Relaxed structures: Li2TaSbO6

Shear strain was applied to Li2TaSbO6 between [0001] and [11-20]. The strain is the decrease of the right angle between them, in hundredths of a radian. Indices refer to the conventional cell of the ordered crystal (R3). Only the atoms relaxed in the strained cells.

Li2TaSbO6 (R3), relaxed in PBEsol (VASP):
{"group": "R3", "cell": {"a": 5.141, "c": 13.688}, "sites": [["Li", "3a", 0, 0, 0.2187], ["Li", "3a", 0, 0, 0.7238], ["O", "9b", 0.0099, 0.378, 0.2621], ["O", "9b", 0.0116, 0.634, 0.7621], ["Sb", "3a", 0, 0, 0.5046], ["Ta", "3a", 0, 0, 0.0039]]}

Li2TaSbO6 (R3), +1.5% shear strain between [0001] and [11-20], relaxed in PBEsol (VASP):
10
Lattice="-4.5433 2.5363 1.4841 -4.5626 -0.0342 -2.9682 -4.5818 -2.6047 1.4841" pbc="T T T"
O -5.548 0.611 -1.447
O -7.834 -1.065 -1.328
O -7.814 1.602 -0.184
Ta -13.635 -0.106 0.001
Li -10.694 -0.073 -0.009
Sb -6.781 -0.054 -0.001
Li -3.78 -0.023 0.01
O -5.542 -1.618 0.141
O -5.523 0.883 1.273
O -7.809 -0.719 1.542

Li2TaSbO6 (R3), +3% shear strain between [0001] and [11-20], relaxed in PBEsol (VASP):
10
Lattice="-4.524 2.5021 1.4841 -4.5626 -0.0684 -2.9682 -4.6011 -2.6389 1.4841" pbc="T T T"
O -5.558 0.569 -1.453
O -7.848 -1.129 -1.318
O -7.809 1.544 -0.17
Ta -13.636 -0.213 0.003
Li -10.694 -0.145 -0.018
Sb -6.781 -0.109 -0.002
Li -3.78 -0.046 0.021
O -5.546 -1.663 0.128
O -5.508 0.845 1.262
O -7.8 -0.778 1.548

Li2TaSbO6 (R3), +4.5% shear strain between [0001] and [11-20], relaxed in PBEsol (VASP):
10
Lattice="-4.5047 2.4678 1.4841 -4.5626 -0.1027 -2.9682 -4.6204 -2.6732 1.4841" pbc="T T T"
O -5.568 0.527 -1.459
O -7.861 -1.193 -1.308
O -7.804 1.487 -0.156
Ta -13.637 -0.32 0.004
Li -10.695 -0.218 -0.027
Sb -6.782 -0.163 -0.004
Li -3.779 -0.07 0.031
O -5.549 -1.707 0.115
O -5.493 0.808 1.251
O -7.791 -0.837 1.554
